Relaxed structures: Ti3C2N

Hydrostatic pressure was applied to Ti3C2N. The atoms and the lattice relaxed at each pressure.

Ti3C2N (Immm), relaxed in r2SCAN (VASP):
{"group": "Immm", "cell": {"a": 3.04, "b": 4.294, "c": 9.133}, "sites": [["C", "4j", 0, 0.5, 0.3328], ["N", "2d", 0, 0.5, 0], ["Ti", "2a", 0, 0, 0], ["Ti", "4i", 0, 0, 0.3325]]}

Ti3C2N (Immm), at 3 GPa, relaxed in r2SCAN (VASP):
{"group": "Immm", "cell": {"a": 3.029, "b": 4.279, "c": 9.1}, "sites": [["C", "4j", 0, 0.5, 0.3328], ["N", "2d", 0, 0.5, 0], ["Ti", "2a", 0, 0, 0], ["Ti", "4i", 0, 0, 0.3326]]}

Ti3C2N (Immm), at 3 GPa, relaxed in PBEsol (VASP):
{"group": "Immm", "cell": {"a": 3.004, "b": 4.244, "c": 9.024}, "sites": [["C", "4j", 0, 0.5, 0.3328], ["N", "2d", 0, 0.5, 0], ["Ti", "2a", 0, 0, 0], ["Ti", "4i", 0, 0, "1/3"]]}

Ti3C2N (Immm), at 6 GPa, relaxed in r2SCAN (VASP):
{"group": "Immm", "cell": {"a": 3.019, "b": 4.264, "c": 9.069}, "sites": [["C", "4j", 0, 0.5, 0.3328], ["N", "2d", 0, 0.5, 0], ["Ti", "2a", 0, 0, 0], ["Ti", "4i", 0, 0, 0.3327]]}

Ti3C2N (Immm), at 6 GPa, relaxed in PBEsol (VASP):
{"group": "Immm", "cell": {"a": 2.994, "b": 4.23, "c": 8.993}, "sites": [["C", "4j", 0, 0.5, 0.3328], ["N", "2d", 0, 0.5, 0], ["Ti", "2a", 0, 0, 0], ["Ti", "4i", 0, 0, 0.3334]]}

Ti3C2N (Immm), at 9 GPa, relaxed in r2SCAN (VASP):
{"group": "Immm", "cell": {"a": 3.009, "b": 4.25, "c": 9.039}, "sites": [["C", "4j", 0, 0.5, 0.3328], ["N", "2d", 0, 0.5, 0], ["Ti", "2a", 0, 0, 0], ["Ti", "4i", 0, 0, 0.3327]]}

Ti3C2N (Immm), at 9 GPa, relaxed in PBEsol (VASP):
{"group": "Immm", "cell": {"a": 2.984, "b": 4.216, "c": 8.964}, "sites": [["C", "4j", 0, 0.5, 0.3328], ["N", "2d", 0, 0.5, 0], ["Ti", "2a", 0, 0, 0], ["Ti", "4i", 0, 0, 0.3335]]}
